Crystal record: LaCe7 (Fm-3m)

LaCe7 was built from Ce (Fm-3m) by replacing 12.5% of the Ce by La in an ordered pattern.

We optimised the atoms and lattice with plane-wave PBEsol in VASP, keeping the symmetry. We then ran all-electron PW91 (Elk) on the result. For comparison we relaxed it with r2SCAN+SOC (our DFT code) and the machine-learned potential PET-OMat-S.

Computing times, on virtual CPUs of a shared Intel Xeon (Granite Rapids) server
Method | k-points | One run
PBEsol (VASP) | 7×7×7 | not given
PW91 (Elk) | 7×7×7 | 19 min on 4 CPUs
r2SCAN+SOC (our DFT code) | 7×7×7 | not given
PET-OMat-S | n/a | under 1 s on 1 CPU
One run is the wall time to compute the 8-atom cell from scratch, at fixed geometry with those k-points, plus any analysis of its bands, orbitals and charges, which differs between methods.

The density of states is a broadened average over interpolated bands, and can be 20% or more from the value at the Fermi level itself.

Property | Method and value
Formation energy (eV/atom) | PBEsol gives 0.044, r2SCAN+SOC gives 0.047, PET-OMat-S gives 0.044
Volume per atom (Å³) | PBEsol gives 24.61, r2SCAN+SOC gives 26.35, PET-OMat-S gives 27.35
Bulk modulus (GPa) | PET-OMat-S gives 34
Density of states within 0.4 eV of E_F (states/eV per atom) | r2SCAN+SOC gives 2.40, PW91 gives 2.63

It has no band gap in PBEsol, and the states at the Fermi level are mainly Ce f and Ce d.

At 0 K, PBEsol in our DFT code finds no imaginary vibration at the zone centre. In PBEsol it is unstable against its elements.

data_LaCe7
_symmetry_space_group_name_H-M 'Fm-3m'
_symmetry_Int_Tables_number 225
_cell_length_a 9.235
_cell_length_b 9.235
_cell_length_c 9.235
_cell_angle_alpha 90
_cell_angle_beta 90
_cell_angle_gamma 90
loop_
_atom_site_label
_atom_site_fract_x
_atom_site_fract_y
_atom_site_fract_z
La1 0 0 0
Ce1 0 0.25 0.25
Ce2 0 0 0.5